Relaxed structures: Sc3InN

In Sc3InN, one In atom in 8 was replaced by Be or Sr. All runs used one cell of 40 atoms, in which the atoms and the lattice relaxed.

Sc3InN (Pm-3m), relaxed in SG4 (VASP):
{"group": "Pm-3m", "cell": {"a": 4.425}, "sites": [["In", "1a", 0, 0, 0], ["N", "1b", 0.5, 0.5, 0.5], ["Sc", "3c", 0, 0.5, 0.5]]}

Be substituting for In in Sc3InN (Pm-3m), 1 in 8, relaxed in r2SCAN (VASP):
{"group": "Pm-3m", "cell": {"a": 8.9}, "sites": [["Be", "1a", 0, 0, 0], ["In", "1b", 0.5, 0.5, 0.5], ["In", "3c", 0, 0.5, 0.5], ["In", "3d", 0, 0, 0.5], ["N", "8g", 0.2495, 0.2495, 0.2495], ["Sc", "12i", 0, 0.2455, 0.2455], ["Sc", "12j", 0.2494, 0.2494, 0.5]]}

Be substituting for In in Sc3InN (Pm-3m), 1 in 8, relaxed in PBEsol (VASP):
{"group": "Pm-3m", "cell": {"a": 8.815}, "sites": [["Be", "1a", 0, 0, 0], ["In", "1b", 0.5, 0.5, 0.5], ["In", "3c", 0, 0.5, 0.5], ["In", "3d", 0, 0, 0.5], ["N", "8g", 0.2495, 0.2495, 0.2495], ["Sc", "12i", 0, 0.2457, 0.2457], ["Sc", "12j", 0.2493, 0.2493, 0.5]]}

Be substituting for In in Sc3InN (Pm-3m), 1 in 8, relaxed in SG4 (VASP):
{"group": "Pm-3m", "cell": {"a": 8.824}, "sites": [["Be", "1a", 0, 0, 0], ["In", "1b", 0.5, 0.5, 0.5], ["In", "3c", 0, 0.5, 0.5], ["In", "3d", 0, 0, 0.5], ["N", "8g", 0.2495, 0.2495, 0.2495], ["Sc", "12i", 0, 0.2458, 0.2458], ["Sc", "12j", 0.2493, 0.2493, 0.5]]}

Sr substituting for In in Sc3InN (Pm-3m), 1 in 8, relaxed in r2SCAN (VASP):
{"group": "Pm-3m", "cell": {"a": 9.007}, "sites": [["In", "1b", 0.5, 0.5, 0.5], ["In", "3c", 0, 0.5, 0.5], ["In", "3d", 0, 0, 0.5], ["N", "8g", 0.2513, 0.2513, 0.2513], ["Sc", "12i", 0, 0.2575, 0.2575], ["Sc", "12j", 0.2536, 0.2536, 0.5], ["Sr", "1a", 0, 0, 0]]}

Sr substituting for In in Sc3InN (Pm-3m), 1 in 8, relaxed in PBEsol (VASP):
{"group": "Pm-3m", "cell": {"a": 8.908}, "sites": [["In", "1b", 0.5, 0.5, 0.5], ["In", "3c", 0, 0.5, 0.5], ["In", "3d", 0, 0, 0.5], ["N", "8g", 0.2509, 0.2509, 0.2509], ["Sc", "12i", 0, 0.2574, 0.2574], ["Sc", "12j", 0.2532, 0.2532, 0.5], ["Sr", "1a", 0, 0, 0]]}

Sr substituting for In in Sc3InN (Pm-3m), 1 in 8, relaxed in SG4 (VASP):
{"group": "Pm-3m", "cell": {"a": 8.92}, "sites": [["In", "1b", 0.5, 0.5, 0.5], ["In", "3c", 0, 0.5, 0.5], ["In", "3d", 0, 0, 0.5], ["N", "8g", 0.2509, 0.2509, 0.2509], ["Sc", "12i", 0, 0.2576, 0.2576], ["Sc", "12j", 0.2532, 0.2532, 0.5], ["Sr", "1a", 0, 0, 0]]}
